Relaxed structures: Pd3Tl2S2

One point defect at a time was put into Pd3Tl2S2: S vacancy; S-on-Tl antisite (6-fold site); N interstitial. The perfect cell has 28 atoms. Its lattice was held, and the atoms relaxed.

A neutral S vacancy in Pd3Tl2S2 (R-3m), 28-atom cell, relaxed in r2SCAN:
{"group": "R3m", "cell": {"a": 11.766, "c": 14.172}, "sites": [["Pd", "9b", 0.0799, 0.1597, 0.1592], ["Pd", "9b", 0.1674, 0.0837, 0.834], ["Pd", "18c", 0.0001, 0.2511, 0.5005], ["S", "3a", 0, 0, 0.7214], ["S", "9b", 0.1669, 0.3337, 0.6135], ["S", "9b", 0.1699, 0.3397, 0.0522], ["Tl", "3a", 0, 0, 0.5131], ["Tl", "3a", 0, 0, 0.9981], ["Tl", "9b", 0.0148, 0.5074, 0.9975], ["Tl", "9b", 0.1707, 0.3415, 0.8377]]}

A neutral S vacancy in Pd3Tl2S2 (R-3m), 28-atom cell, relaxed in PBEsol:
{"group": "R3m", "cell": {"a": 11.595, "c": 13.997}, "sites": [["Pd", "9b", 0.0803, 0.1607, 0.1604], ["Pd", "9b", 0.1678, 0.0839, 0.8333], ["Pd", "18c", 0.0828, 0.416, 0.167], ["S", "3a", 0, 0, 0.7194], ["S", "9b", 0.1668, 0.3336, 0.6151], ["S", "9b", 0.1688, 0.3376, 0.0508], ["Tl", "3a", 0, 0, 0.5122], ["Tl", "3a", 0, 0, 0.9981], ["Tl", "9b", 0.0145, 0.5073, 0.9978], ["Tl", "9b", 0.1702, 0.3404, 0.8382]]}

A neutral S-on-Tl antisite (6-fold site) in Pd3Tl2S2 (R-3m), 28-atom cell, relaxed in r2SCAN:
{"group": "R-3m", "cell": {"a": 11.766, "c": 14.172}, "sites": [["Pd", "18g", 0, 0.2473, 0.5], ["Pd", "18h", 0.0852, 0.1703, 0.1489], ["S", "3a", 0, 0, 0], ["S", "6c", 0, 0, 0.261], ["S", "18h", 0.0135, 0.5068, 0.2846], ["Tl", "3b", 0, 0, 0.5], ["Tl", "9d", 0, 0.5, 0.5], ["Tl", "9e", 0, 0.5, 0]]}

A neutral S-on-Tl antisite (6-fold site) in Pd3Tl2S2 (R-3m), 28-atom cell, relaxed in PBEsol:
{"group": "R-3m", "cell": {"a": 11.595, "c": 13.997}, "sites": [["Pd", "18g", 0, 0.2483, 0.5], ["Pd", "18h", 0.0846, 0.1691, 0.1497], ["S", "3a", 0, 0, 0], ["S", "6c", 0, 0, 0.2647], ["S", "18h", 0.0124, 0.5062, 0.2861], ["Tl", "3b", 0, 0, 0.5], ["Tl", "9d", 0, 0.5, 0.5], ["Tl", "9e", 0, 0.5, 0]]}

A neutral N interstitial in Pd3Tl2S2 (R-3m), 28-atom cell, relaxed in r2SCAN:
29
Lattice="0 6.7929 4.724 -5.8828 -3.3965 4.724 5.8828 -3.3965 4.724" pbc="T T T"
S 0.014 0.511 4.069
N 0.014 -1.04 4.233
S -2.901 -1.746 5.412
S 2.929 -1.746 5.412
S 0.014 3.442 5.405
Pd -4.471 -2.456 7.029
Pd 4.499 -2.456 7.029
Pd -2.879 -0.036 7.017
Pd 2.907 -0.036 7.017
Pd -1.433 2.552 7.032
Pd 1.461 2.552 7.032
Pd 0.014 5.08 7.044
Pd -1.49 -2.613 7.073
Pd 1.518 -2.613 7.073
Pd -4.38 2.512 7.063
Pd 4.408 2.512 7.063
Tl -2.903 5.084 7.074
Tl 2.931 5.084 7.074
Tl 0.014 -0.071 7.196
S -2.888 1.658 8.642
S 2.916 1.658 8.642
S 0.014 -3.413 8.671
Tl -2.897 -1.688 9.42
Tl 2.926 -1.688 9.42
Tl 0.014 3.195 9.453
S 0.014 -0.055 10.189
Tl 0.014 -3.327 11.697
Pd 0.014 1.657 11.816
Tl 0.014 0.014 14.127

A neutral N interstitial in Pd3Tl2S2 (R-3m), 28-atom cell, relaxed in PBEsol:
29
Lattice="0 6.6943 4.6655 -5.7974 -3.3471 4.6655 5.7974 -3.3471 4.6655" pbc="T T T"
S 0.014 0.527 4.036
N 0.014 -1.035 4.204
S -2.846 -1.714 5.318
S 2.873 -1.714 5.318
S 0.014 3.378 5.32
Pd -4.39 -2.435 6.925
Pd 4.418 -2.435 6.925
Pd -2.847 -0.033 6.929
Pd 2.875 -0.033 6.929
Pd -1.415 2.508 6.948
Pd 1.443 2.508 6.948
Pd -1.46 -2.569 6.983
Pd 1.488 -2.569 6.983
Pd -4.315 2.484 6.984
Pd 4.342 2.484 6.984
Tl -2.858 5.014 6.984
Pd 0.014 5.008 6.954
Tl 2.885 5.014 6.984
Tl 0.014 -0.062 7.108
S 0.014 -3.363 8.588
S -2.849 1.633 8.566
S 2.877 1.633 8.566
Tl -2.857 -1.665 9.299
Tl 2.885 -1.665 9.299
Tl 0.014 3.15 9.333
S 0.014 -0.052 10.042
Tl 0.014 -3.287 11.55
Pd 0.014 1.635 11.671
Tl 0.014 0.001 13.955
